Ag2CuPSe4 (I-4)

The starting structure is a calculated one from the Alexandria database (agm004786353).

How was it computed?
The geometry is from r2SCAN (our DFT code, 500 eV cutoff) under symmetry constraints. Values from the hybrid HSE06 (VASP) and PBEsol (our DFT code) follow a separate relaxation.

Computing times, on virtual CPUs of a shared AMD EPYC server
Method | k-points | One run
r2SCAN (our DFT code) | 6×6×6 | 78 s on 1 CPU
r2SCAN (GPAW) | 6×6×6 | not given
PBEsol (our DFT code) | 6×6×6 | 53 s on 1 CPU
r2SCAN+D3(BJ) (our DFT code) | 6×6×6 | 56 s on 1 CPU
SCAN0 (VASP) | 3×3×3 | not given
HSE06 (VASP) | 3×3×3 | not given
One run is the wall time to compute the 8-atom cell from scratch, at fixed geometry with those k-points, plus any analysis of its bands, orbitals and charges, which differs between methods. Semilocal runs correct the energies, forces and stresses of SCAN0 (VASP) and HSE06 (VASP) for a coarse k-mesh, and a single run's time leaves them out.

The formation energy's elemental references include orthorhombic P. The HSE06 k-mesh is coarse, which can put its gap about 0.1 eV off.

Where are the atoms?
Tetragonal, I-4 (No. 82), with a = 5.938 Å, c = 10.584 Å
P 2c (0, 1/2, 1/4)
Cu 2b (0, 0, 1/2)
Se 8g (0.202, 0.265, 0.3727)
Ag 2a (0, 0, 0), 2d (1/2, 0, 1/4)

Cu has 4 Se at 2.39 Å; Ag has 4 Se at 2.63 to 2.70 Å; P has 4 Se at 2.25 Å.

What does the calculation predict?
Property | r2SCAN | HSE06 | PBEsol
Band gap (eV) | 0.64 | 1.44 | 0.16
Formation energy (eV/atom) | −0.169 | −0.226 | −0.087
Volume per atom (Å³) | 23.32 | 23.61 | 22.61
Harmonic-mean electron mass (m_e) | 0.097 | 0.142 | n/a
Highest TO phonon at Γ (cm⁻¹) | 366 | n/a | 357

In r2SCAN the gap is direct; the valence edge is mainly Se p and Cu d; the conduction edge is mainly Ag s, Se p and Se s. SCAN0 typically makes a semiconductor's gap 0.7 eV too wide. The hybrid SCAN0 in the program VASP disagrees on the band gap, giving 2.37 eV. GAM in the program VASP disagrees on the volume per atom, giving 25.75 Å³.

What is known of its stability?
At 0 K, r2SCAN finds a vibration that is very soft or unstable.